Relaxed structures: TaRhCoZn

Films of TaRhCoZn with (110) faces were cut to different thicknesses. Each has the bulk's composition, and bare surfaces. The in-plane lattice was held at the bulk's, and all atoms relaxed.

The (110) surface of TaRhCoZn (F-43m), 4.2 Å film, spin-polarized, relaxed in PBEsol:
8
Lattice="6.0013 0 0 0 4.2436 0 0 0 15.1219" pbc="T T F"
Zn 5.937 2.122 6.311
Rh 1.512 0 6.493
Co 4.506 0 6.687
Ta 3.047 2.122 6.676
Ta 0.047 0 8.446
Co 1.506 2.122 8.435
Rh 4.513 2.122 8.629
Zn 2.937 0 8.81

The (110) surface of TaRhCoZn (F-43m), 6.4 Å film, spin-polarized, relaxed in PBEsol:
12
Lattice="6.0013 0 0 0 4.2436 0 0 0 17.2438" pbc="T T F"
Zn 5.941 2.122 6.286
Rh 1.48 0 6.563
Ta 3.016 2.122 6.583
Co 4.525 0 6.678
Ta 0.035 0 8.622
Zn 2.989 0 8.622
Co 1.532 2.122 8.622
Rh 4.529 2.122 8.622
Co 4.525 0 10.566
Rh 1.48 0 10.681
Ta 3.016 2.122 10.661
Zn 5.941 2.122 10.957

The (110) surface of TaRhCoZn (F-43m), 8.5 Å film, spin-polarized, relaxed in PBEsol:
16
Lattice="6.0013 0 0 0 4.2436 0 0 0 19.3656" pbc="T T F"
Zn 5.926 2.122 6.271
Rh 1.464 0 6.551
Ta 3.004 2.122 6.602
Co 4.52 0 6.689
Ta 0.035 0 8.593
Zn 3.002 0 8.623
Co 1.515 2.122 8.603
Rh 4.538 2.122 8.622
Rh 1.538 0 10.744
Zn 0.001 2.122 10.743
Co 4.516 0 10.763
Ta 3.036 2.122 10.772
Co 1.519 2.122 12.677
Ta 0.004 0 12.764
Rh 4.465 2.122 12.815
Zn 2.925 0 13.094
